Computed properties of BaSrSn2O4 (Pmm2)

BaSrSn2O4 was built from SrSnO2 (Pmmn) by replacing 50% of the Sr by Ba in an ordered pattern.

We optimised the atoms and lattice with plane-wave HSE06 in VASP, keeping the symmetry. For comparison we relaxed it with r2SCAN (VASP) and the machine-learned potential MACE-MPA-0.

Computing times, on virtual CPUs of a shared AMD EPYC server
Method | k-points | One run
HSE06 (VASP) | 4×3×2 | 6.3 min on 12 CPUs
r2SCAN (VASP) | 7×5×4 | 4.5 min on 1 CPU
r2SCAN+D3(BJ) (VASP) | 7×5×4 | 5 min on 2 CPUs
MS0 (VASP) | 7×5×4 | 3.6 min on 2 CPUs
r2SCAN0 (VASP) | 4×3×2 | 2.4 min on 16 CPUs
MACE-MPA-0 | n/a | under 1 s on 1 CPU
One run is the wall time to compute the 8-atom cell from scratch, at fixed geometry with those k-points, plus any analysis of its bands, orbitals and charges, which differs between methods. Semilocal runs correct the energies, forces and stresses of HSE06 (VASP) for a coarse k-mesh, and a single run's time leaves them out.

The HSE06 k-mesh is coarse, which can put its gap about 0.05 eV off.

data_BaSrSn2O4
_symmetry_space_group_name_H-M 'Pmm2'
_symmetry_Int_Tables_number 25
_cell_length_a 3.879
_cell_length_b 6.266
_cell_length_c 7.607
_cell_angle_alpha 90
_cell_angle_beta 90
_cell_angle_gamma 90
loop_
_atom_site_label
_atom_site_fract_x
_atom_site_fract_y
_atom_site_fract_z
O1 0 0.2381 0.819
O2 0.5 0.2743 0.1764
Ba1 0 0 0.1182
Sr1 0.5 0.5 0.887
Sn1 0 0 0.6493
Sn2 0.5 0.5 0.3547

At 0 K, PBEsol in the program VASP finds almost no stiffness against one strain. Its HSE06 energy of mixing from SrSnO2 and BaSnO2 in the Pmmn structure is +14 meV/atom.

Property | Method and value
Band gap (eV) | HSE06 gives 2.00, r2SCAN gives 1.38
Formation energy (eV/atom) | HSE06 gives −1.985, r2SCAN gives −2.139, MACE-MPA-0 gives −2.081
Volume per atom (Å³) | HSE06 gives 23.11, r2SCAN gives 22.78, MACE-MPA-0 gives 23.86
Harmonic-mean hole mass (m_e) | r2SCAN gives 1.57

In HSE06 the gap is direct. r2SCAN0 typically makes a semiconductor's gap 0.7 eV too wide. The hybrid r2SCAN0 in the program VASP disagrees on the band gap, giving 2.85 eV. Local-orbital LDA in the program SIESTA disagrees on the volume per atom, giving 20.99 Å³.